Relaxed structures: CaReF6

Biaxial strain was applied to CaReF6 in the (11-20) plane. Positive strain is tensile. The atoms and the rest of the lattice relaxed, so that the only stress is the imposed one.

CaReF6 (R-3), spin-polarized, relaxed in PBEsol (our DFT code):
{"group": "R-3", "cell": {"a": 5.878, "c": 14.516}, "sites": [["Ca", "3a", 0, 0, 0], ["F", "18f", 0.0231, 0.549, 0.2444], ["Re", "3b", 0, 0, 0.5]]}

CaReF6 (R-3), spin-polarized, relaxed in r2SCAN (VASP):
{"group": "R-3", "cell": {"a": 5.914, "c": 14.586}, "sites": [["Ca", "3a", 0, 0, 0], ["F", "18f", 0.0229, 0.5495, 0.2445], ["Re", "3b", 0, 0, 0.5]]}

CaReF6 (R-3), spin-polarized, relaxed in HSEsol (our DFT code):
{"group": "R-3", "cell": {"a": 5.852, "c": 14.46}, "sites": [["Ca", "3a", 0, 0, 0], ["F", "18f", 0.0239, 0.4728, 0.2441], ["Re", "3b", 0, 0, 0.5]]}

CaReF6 (R-3), spin-polarized, relaxed in HSE06 (our DFT code):
{"group": "R-3", "cell": {"a": 5.897, "c": 14.588}, "sites": [["Ca", "3a", 0, 0, 0], ["F", "18f", 0.0248, 0.4709, 0.244], ["Re", "3b", 0, 0, 0.5]]}

CaReF6 (R-3), -2% biaxial strain in the (11-20) plane, spin-polarized, relaxed in PBEsol (our DFT code):
{"group": "P-1", "cell": {"a": 5.782, "b": 5.792, "c": 5.792, "alpha": 60.39, "beta": 60.9, "gamma": 60.27}, "sites": [["Ca", "1a", 0, 0, 0], ["F", "2i", 0.1911, 0.7353, 0.3433], ["F", "2i", 0.2826, 0.2535, 0.794], ["F", "2i", 0.3328, 0.7236, 0.7422], ["Re", "1h", 0.5, 0.5, 0.5]]}

CaReF6 (R-3), -2% biaxial strain in the (11-20) plane, spin-polarized, relaxed in HSEsol (our DFT code):
{"group": "P-1", "cell": {"a": 5.763, "b": 5.771, "c": 5.772, "alpha": 60.36, "beta": 60.85, "gamma": 60.24}, "sites": [["Ca", "1a", 0, 0, 0], ["F", "2i", 0.1932, 0.7347, 0.3424], ["F", "2i", 0.2815, 0.2559, 0.7938], ["F", "2i", 0.3336, 0.7249, 0.7396], ["Re", "1h", 0.5, 0.5, 0.5]]}

CaReF6 (R-3), -2% biaxial strain in the (11-20) plane, spin-polarized, relaxed in HSE06 (our DFT code):
{"group": "P-1", "cell": {"a": 5.824, "b": 5.828, "c": 5.845, "alpha": 61.13, "beta": 60.4, "gamma": 60.22}, "sites": [["Ca", "1a", 0, 0, 0], ["F", "2i", 0.2557, 0.2825, 0.7822], ["F", "2i", 0.2651, 0.7981, 0.6666], ["F", "2i", 0.2773, 0.6758, 0.259], ["Re", "1h", 0.5, 0.5, 0.5]]}

CaReF6 (R-3), -1% biaxial strain in the (11-20) plane, spin-polarized, relaxed in PBEsol (our DFT code):
{"group": "P-1", "cell": {"a": 5.831, "b": 5.834, "c": 5.851, "alpha": 60.28, "beta": 60.23, "gamma": 60.45}, "sites": [["Ca", "1a", 0, 0, 0], ["F", "2i", 0.2075, 0.327, 0.7343], ["F", "2i", 0.2763, 0.7837, 0.2589], ["F", "2i", 0.3203, 0.7388, 0.7269], ["Re", "1h", 0.5, 0.5, 0.5]]}

CaReF6 (R-3), -1% biaxial strain in the (11-20) plane, spin-polarized, relaxed in HSEsol (our DFT code):
{"group": "P-1", "cell": {"a": 5.808, "b": 5.818, "c": 5.83, "alpha": 60.26, "beta": 60.19, "gamma": 60.4}, "sites": [["Ca", "1a", 0, 0, 0], ["F", "2i", 0.2088, 0.3266, 0.7334], ["F", "2i", 0.2754, 0.784, 0.2611], ["F", "2i", 0.3213, 0.7362, 0.7281], ["Re", "1h", 0.5, 0.5, 0.5]]}

CaReF6 (R-3), -1% biaxial strain in the (11-20) plane, spin-polarized, relaxed in HSE06 (our DFT code):
{"group": "P-1", "cell": {"a": 5.883, "b": 5.884, "c": 5.887, "alpha": 60.27, "beta": 60.76, "gamma": 60.23}, "sites": [["Ca", "1a", 0, 0, 0], ["F", "2i", 0.2204, 0.7322, 0.3152], ["F", "2i", 0.2824, 0.2546, 0.7651], ["F", "2i", 0.3038, 0.721, 0.7428], ["Re", "1h", 0.5, 0.5, 0.5]]}

CaReF6 (R-3), +1% biaxial strain in the (11-20) plane, spin-polarized, relaxed in PBEsol (our DFT code):
{"group": "P-1", "cell": {"a": 5.872, "b": 5.921, "c": 5.953, "alpha": 90.31, "beta": 119.54, "gamma": 119.73}, "sites": [["Ca", "1a", 0, 0, 0], ["F", "2i", 0.0001, 0.2672, 0.7319], ["F", "2i", 0.0236, 0.2787, 0.2786], ["F", "2i", 0.4658, 0.7438, 0.7425], ["Re", "1g", 0, 0.5, 0.5]]}

CaReF6 (R-3), +2% biaxial strain in the (11-20) plane, spin-polarized, relaxed in PBEsol (our DFT code):
{"group": "P-1", "cell": {"a": 5.818, "b": 5.95, "c": 5.984, "alpha": 60.67, "beta": 60.92, "gamma": 60.76}, "sites": [["Ca", "1a", 0, 0, 0], ["F", "2i", 0.2578, 0.2752, 0.722], ["F", "2i", 0.2674, 0.7309, 0.7303], ["F", "2i", 0.2745, 0.7392, 0.2597], ["Re", "1h", 0.5, 0.5, 0.5]]}

CaReF6 (R-3), +2% biaxial strain in the (11-20) plane, other dimensions held, spin-polarized, relaxed in PBEsol (our DFT code):
{"group": "P-1", "cell": {"a": 5.878, "b": 5.966, "c": 5.999, "alpha": 60.5, "beta": 60.67, "gamma": 60.49}, "sites": [["Ca", "1a", 0, 0, 0], ["F", "2i", 0.2649, 0.7314, 0.27], ["F", "2i", 0.2669, 0.2681, 0.7321], ["F", "2i", 0.2701, 0.7311, 0.7304], ["Re", "1h", 0.5, 0.5, 0.5]]}
